Relaxed structures: Te5Se

In Te5Se, one Se atom in 6 was replaced by Cl, Sb or Bi. All runs used one cell of 36 atoms, in which the atoms and the lattice relaxed.

Te5Se (C2), relaxed in r2SCAN (VASP):
{"group": "C2", "cell": {"a": 13.822, "b": 4.667, "c": 7.895, "beta": 124.03}, "sites": [["Se", "2a", 0, 0.955, 0], ["Te", "2b", 0, 0.3947, 0.5], ["Te", "4c", 0.1618, 0.2902, 0.0357], ["Te", "4c", 0.1685, 0.785, 0.5396]]}

Cl substituting for Se in Te5Se (C2), 1 in 6, relaxed in r2SCAN (VASP):
36
Lattice="6.8262 3.9149 -5.806 6.8262 -3.9149 5.806 0 -7.8949 -11.6503" pbc="T T T"
Cl 7.415 -3.975 -15.518
Te 6.036 -2.756 -13.378
Te 10.871 -4.991 -11.67
Te 6.253 -4.895 -11.609
Se 5.588 -7.89 -9.712
Se 10.082 -7.89 -9.712
Te 3.528 -3.965 -9.697
Te 8.087 -3.94 -9.666
Te 4.034 -6.9 -7.845
Te 8.54 -6.928 -7.824
Te 10.895 -2.915 -7.816
Te 6.28 -2.911 -7.722
Te 6.036 2.702 -6.007
Te 8.567 -8.939 -5.845
Te 10.944 -4.988 -5.835
Te 1.699 -4.941 -5.753
Te 6.261 -4.943 -5.771
Te 4.069 -1.054 -5.764
Te 8.562 -1.043 -5.844
Te 5.864 -7.889 -3.928
Se 3.277 -3.942 -3.887
Se 7.798 -3.942 -3.887
Se 12.397 -3.942 -3.887
Te 10.354 -0.004 -3.883
Te 5.864 0.005 -3.845
Te 1.699 -2.943 -2.02
Te 6.261 -2.941 -2.003
Te 8.562 -6.841 -1.929
Te 10.944 -2.896 -1.938
Te 4.045 1.022 -1.909
Te 8.567 1.055 -1.928
Te 6.28 -4.973 -0.051
Te 4.034 -0.984 0.072
Te 8.54 -0.957 0.051
Te 8.087 -3.944 1.892
Te 6.253 -2.989 3.836

Cl substituting for Se in Te5Se (C2), 1 in 6, relaxed in PBEsol (VASP):
36
Lattice="6.4162 3.6734 -5.8642 6.4162 -3.6734 5.8642 0 -7.3762 -11.7457" pbc="T T T"
Cl 7.113 -3.7 -15.654
Te 5.657 -2.534 -13.509
Te 5.819 -4.762 -11.714
Te 10.15 -4.79 -11.746
Se 5.354 -7.374 -9.79
Se 9.584 -7.374 -9.79
Te 3.412 -3.69 -9.78
Te 7.712 -3.7 -9.773
Se 5.397 -0.012 -9.781
Te 7.982 -6.353 -7.876
Te 3.748 -6.346 -7.859
Te 10.161 -2.563 -7.867
Te 5.846 -2.627 -7.805
Te 5.657 2.51 -6.053
Te 7.996 -8.454 -5.904
Te 5.829 -4.747 -5.851
Te 10.182 -4.708 -5.862
Te 7.982 -1.115 -5.888
Te 1.567 -4.697 -5.824
Te 3.745 -1.135 -5.83
Te 5.602 -7.381 -3.923
Se 3.223 -3.686 -3.917
Se 7.44 -3.686 -3.917
Te 5.602 0.01 -3.91
Te 9.829 -0.008 -3.918
Te 1.567 -2.674 -2.009
Te 10.182 -2.664 -1.971
Te 5.829 -2.624 -1.982
Te 3.734 1.092 -1.952
Te 7.982 -6.256 -1.945
Te 7.996 1.083 -1.93
Te 5.846 -4.744 -0.028
Te 3.748 -1.025 0.026
Te 7.982 -1.019 0.043
Te 7.712 -3.671 1.939
Te 5.819 -2.61 3.881

Sb substituting for Se in Te5Se (C2), 1 in 6, relaxed in r2SCAN (VASP):
36
Lattice="6.9568 3.8961 -5.7028 6.9568 -3.8961 5.7028 0 -7.9472 -11.5068" pbc="T T T"
Te 6.471 -2.979 -13.406
Te 6.46 -5.05 -11.468
Te 11.067 -5.069 -11.457
Sb 1.379 -7.934 -9.597
Se 5.685 -7.934 -9.597
Se 10.135 -7.934 -9.597
Te 3.535 -4.063 -9.547
Te 8.23 -4.057 -9.513
Te 4.143 -6.909 -7.715
Te 8.626 -6.947 -7.744
Te 6.405 -2.955 -7.644
Te 11.016 -2.916 -7.634
Te 4.059 -1.109 -5.757
Te 8.711 -1.015 -5.763
Te 8.7 -9.172 -5.673
Te 1.725 -5.038 -5.654
Te 6.401 -4.978 -5.669
Te 10.879 -4.948 -5.697
Te 6.471 2.849 -5.688
Te 5.894 -0.021 -3.864
Te 5.894 -7.9 -3.824
Se 3.285 -3.961 -3.844
Se 7.979 -3.961 -3.844
Se 12.416 -3.961 -3.844
Te 10.492 0.037 -3.844
Te 10.879 -2.973 -1.991
Te 1.725 -2.883 -2.034
Te 6.401 -2.944 -2.019
Te 8.7 1.251 -2.015
Te 8.711 -6.906 -1.925
Te 4.111 1.044 -1.934
Te 6.405 -4.966 -0.044
Te 4.143 -1.012 0.027
Te 8.626 -0.974 0.056
Te 8.23 -3.864 1.825
Te 6.46 -2.871 3.78

Sb substituting for Se in Te5Se (C2), 1 in 6, relaxed in PBEsol (VASP):
36
Lattice="6.5046 3.7098 -5.7306 6.5046 -3.7098 5.7306 0 -7.5207 -11.531" pbc="T T T"
Te 5.963 -2.706 -13.452
Te 5.939 -4.872 -11.526
Te 10.264 -4.899 -11.505
Sb 1.358 -7.512 -9.615
Se 5.452 -7.512 -9.615
Se 9.65 -7.512 -9.615
Te 3.467 -3.777 -9.58
Te 7.783 -3.769 -9.585
Te 8.041 -6.438 -7.765
Te 3.839 -6.434 -7.711
Te 5.908 -2.645 -7.662
Te 10.215 -2.63 -7.657
Te 3.71 -1.164 -5.773
Te 8.076 -1.103 -5.757
Te 8.094 -8.687 -5.714
Te 1.555 -4.84 -5.707
Te 5.964 -4.798 -5.709
Te 10.118 -4.772 -5.719
Te 5.963 2.621 -5.708
Te 5.615 -0.029 -3.859
Te 5.615 -7.475 -3.84
Se 3.176 -3.752 -3.85
Se 7.631 -3.752 -3.85
Se 11.718 -3.752 -3.85
Te 9.972 -0.017 -3.849
Te 1.555 -2.664 -1.992
Te 5.964 -2.706 -1.99
Te 10.118 -2.732 -1.98
Te 8.094 1.184 -1.985
Te 8.076 -6.401 -1.942
Te 3.759 1.105 -1.924
Te 5.908 -4.859 -0.037
Te 3.839 -1.07 0.012
Te 8.041 -1.066 0.066
Te 7.783 -3.735 1.886
Te 5.939 -2.632 3.827

Bi substituting for Se in Te5Se (C2), 1 in 6, relaxed in r2SCAN (VASP):
36
Lattice="6.9515 3.9085 -5.7095 6.9515 -3.9085 5.7095 0 -7.9856 -11.5291" pbc="T T T"
Te 6.438 -2.975 -13.382
Te 6.452 -5.071 -11.483
Te 11.065 -5.093 -11.478
Bi 1.423 -7.972 -9.617
Se 5.713 -7.972 -9.617
Se 10.124 -7.972 -9.617
Te 3.537 -4.072 -9.566
Te 8.222 -4.079 -9.527
Te 8.617 -6.955 -7.782
Te 4.164 -6.951 -7.735
Te 6.399 -2.979 -7.651
Te 11 -2.928 -7.648
Te 4.049 -1.121 -5.766
Te 8.7 -1.01 -5.775
Te 8.7 -9.175 -5.703
Te 1.715 -5.059 -5.662
Te 6.409 -4.993 -5.674
Te 10.844 -4.952 -5.707
Te 6.438 2.835 -5.742
Se 3.281 -3.979 -3.852
Se 7.99 -3.979 -3.852
Se 12.381 -3.979 -3.852
Te 5.886 -0.018 -3.879
Te 5.886 -7.939 -3.826
Te 10.488 0.023 -3.848
Te 6.409 -2.965 -2.03
Te 10.844 -3.005 -1.998
Te 1.715 -2.898 -2.042
Te 8.7 1.218 -2.001
Te 8.7 -6.947 -1.93
Te 4.113 1.044 -1.936
Te 6.399 -4.979 -0.053
Te 4.164 -1.006 0.031
Te 8.617 -1.002 0.077
Te 8.222 -3.878 1.822
Te 6.452 -2.886 3.778

Bi substituting for Se in Te5Se (C2), 1 in 6, relaxed in PBEsol (VASP):
36
Lattice="6.512 3.7142 -5.7451 6.512 -3.7142 5.7451 0 -7.5271 -11.5589" pbc="T T T"
Te 5.938 -2.681 -13.443
Te 5.944 -4.865 -11.55
Te 10.279 -4.905 -11.533
Bi 1.383 -7.519 -9.638
Se 5.493 -7.519 -9.638
Se 9.659 -7.519 -9.638
Te 3.471 -3.773 -9.61
Te 7.784 -3.763 -9.606
Te 8.048 -6.417 -7.806
Te 3.878 -6.449 -7.726
Te 5.908 -2.648 -7.675
Te 10.222 -2.621 -7.678
Te 8.106 -8.662 -5.753
Te 3.71 -1.176 -5.785
Te 8.087 -1.092 -5.769
Te 5.938 2.599 -5.765
Te 1.552 -4.84 -5.718
Te 5.986 -4.789 -5.716
Te 10.104 -4.751 -5.728
Se 3.183 -3.755 -3.859
Se 7.66 -3.755 -3.859
Se 11.714 -3.755 -3.859
Te 5.616 -0.028 -3.873
Te 9.983 -0.023 -3.852
Te 5.616 -7.482 -3.844
Te 10.104 -2.76 -1.99
Te 1.552 -2.67 -1.999
Te 5.986 -2.721 -2.001
Te 8.106 1.151 -1.965
Te 8.087 -6.419 -1.948
Te 3.768 1.109 -1.93
Te 5.908 -4.863 -0.042
Te 3.878 -1.062 0.008
Te 8.048 -1.094 0.088
Te 7.784 -3.748 1.889
Te 5.944 -2.646 3.832
